Relaxed structures: Ti3CoPd2

Films of Ti3CoPd2 were cut with (110) or (101) faces. Each has the bulk's composition, and bare surfaces. Indices refer to the conventional cell of the ordered crystal (P4/mmm). The in-plane lattice was held at the bulk's, and all atoms relaxed.

The (110) surface of Ti3CoPd2 (P4/mmm), 7.9 Å film, spin-polarized, relaxed in PBEsol:
24
Lattice="10.8752 0 0 0 3.9578 0 0 0 18.9367" pbc="T T F"
Ti 3.977 1.979 6.37
Ti 6.898 1.979 6.37
Ti 0 1.979 6.549
Pd 1.944 0 6.594
Pd 8.931 0 6.594
Co 5.438 0 6.663
Ti 3.841 0 8.447
Ti 7.034 0 8.447
Ti 0 0 8.507
Pd 1.977 1.979 8.465
Co 5.438 1.979 8.46
Pd 8.898 1.979 8.465
Ti 0 1.979 10.43
Pd 1.977 0 10.471
Co 5.438 0 10.476
Pd 8.898 0 10.471
Ti 3.841 1.979 10.49
Ti 7.034 1.979 10.49
Pd 1.944 1.979 12.343
Co 5.438 1.979 12.274
Pd 8.931 1.979 12.343
Ti 0 0 12.387
Ti 3.977 0 12.567
Ti 6.898 0 12.567

The (110) surface of Ti3CoPd2 (P4/mmm), 7.9 Å film, spin-polarized, relaxed in r2SCAN (doubtful):
24
Lattice="10.2659 0 0 0 4.1709 0 0 0 18.9367" pbc="T T F"
Ti 3.675 2.085 6.208
Ti 6.591 2.085 6.208
Pd 1.892 0 6.518
Co 5.133 0 6.526
Pd 8.374 0 6.518
Ti 0 2.085 6.506
Co 5.133 2.085 8.349
Ti 3.636 0 8.376
Ti 6.63 0 8.376
Pd 2.002 2.085 8.432
Pd 8.264 2.085 8.432
Ti 0 0 8.475
Pd 2.002 0 10.505
Pd 8.264 0 10.505
Ti 0 2.085 10.461
Co 5.133 0 10.588
Ti 3.636 2.085 10.561
Ti 6.63 2.085 10.561
Ti 0 0 12.43
Pd 1.892 2.085 12.419
Co 5.133 2.085 12.41
Pd 8.374 2.085 12.419
Ti 3.675 0 12.729
Ti 6.591 0 12.729

The (101) surface of Ti3CoPd2 (P4/mmm), 10.8 Å film, spin-polarized, relaxed in PBEsol:
24
Lattice="11.2295 0 0 0 2.7986 0 0 0 23.0481" pbc="T T F"
Pd 1.717 1.399 6.523
Ti 6.526 0 6.574
Ti 10.79 0 7.32
Co 5.199 1.399 7.807
Pd 8.49 1.399 7.765
Ti 3.206 0 8.261
Pd 0.876 1.399 9.158
Ti 6.425 0 9.402
Ti 9.623 0 9.897
Co 4.265 1.399 10.228
Ti 2.346 0 11.082
Pd 7.809 1.399 11.344
Pd 11.163 1.399 11.705
Ti 5.396 0 11.966
Co 3.477 1.399 12.82
Ti 9.349 0 13.151
Ti 1.317 0 13.646
Pd 6.866 1.399 13.891
Ti 4.536 0 14.787
Co 2.543 1.399 15.241
Pd 10.482 1.399 15.283
Ti 8.182 0 15.728
Ti 1.216 0 16.474
Pd 6.026 1.399 16.526

The (101) surface of Ti3CoPd2 (P4/mmm), 10.8 Å film, spin-polarized, relaxed in r2SCAN (doubtful):
24
Lattice="10.677 0 0 0 2.9493 0 0 0 23.0481" pbc="T T F"
Pd 1.711 1.475 6.344
Ti 6.483 0 6.351
Ti 10.347 0 7.364
Co 5.199 1.475 7.622
Ti 3.233 0 7.976
Pd 8.032 1.475 7.977
Pd 1.245 1.475 9.162
Ti 6.089 0 9.336
Ti 9.583 0 9.867
Co 4.001 1.475 10.077
Ti 2.212 0 11.112
Pd 7.622 1.475 11.072
Ti 5.15 0 11.936
Pd 10.417 1.475 11.976
Co 3.361 1.475 12.971
Ti 8.456 0 13.181
Ti 1.272 0 13.712
Pd 6.117 1.475 13.887
Ti 4.128 0 15.072
Pd 10.006 1.475 15.071
Co 2.162 1.475 15.426
Ti 7.692 0 15.684
Ti 0.879 0 16.697
Pd 5.651 1.475 16.704
